Relaxed structures: PdSn

Films of PdSn with (010) faces were cut to different thicknesses. Each has the bulk's composition, and bare surfaces. The in-plane lattice was held at the bulk's, and all atoms relaxed.

The (010) surface of PdSn (Pnma), 4.0 Å film, relaxed in PBE (VASP):
8
Lattice="6.4328 0 0 0 6.219 0 0 0 14.9983" pbc="T T F"
Sn 3.217 1.554 5.955
Sn 0 4.664 5.955
Pd 1.607 0 7.499
Pd 4.825 0 7.5
Pd 1.609 3.11 7.499
Pd 4.824 3.109 7.5
Sn 0 1.556 9.043
Sn 3.216 4.665 9.043

The (010) surface of PdSn (Pnma), 6.0 Å film, relaxed in PBE (VASP):
12
Lattice="6.4328 0 0 0 6.219 0 0 0 16.9967" pbc="T T F"
Sn 2.704 1.156 6.54
Sn 0.512 4.266 6.54
Pd 5.213 0.101 6.657
Pd 4.436 3.211 6.657
Sn 5.867 1.923 8.498
Pd 1.978 3.03 8.498
Sn 3.783 5.032 8.498
Pd 1.239 6.139 8.498
Pd 5.213 0.101 10.339
Pd 4.436 3.211 10.339
Sn 2.704 1.156 10.457
Sn 0.512 4.266 10.457

The (010) surface of PdSn (Pnma), 8.0 Å film, relaxed in PBE (VASP):
16
Lattice="6.4328 0 0 0 6.219 0 0 0 18.995" pbc="T T F"
Sn 2.695 1.086 6.463
Sn 0.522 4.196 6.463
Pd 5.219 0.061 6.693
Pd 4.43 3.171 6.693
Pd 1.986 3.003 8.422
Pd 1.23 6.113 8.422
Sn 5.84 1.896 8.551
Sn 3.809 5.005 8.551
Sn 2.624 1.214 10.444
Sn 0.593 4.323 10.444
Pd 5.203 0.106 10.573
Pd 4.447 3.216 10.573
Pd 2.002 3.048 12.302
Pd 1.214 6.158 12.302
Sn 5.911 2.023 12.532
Sn 3.738 5.133 12.532
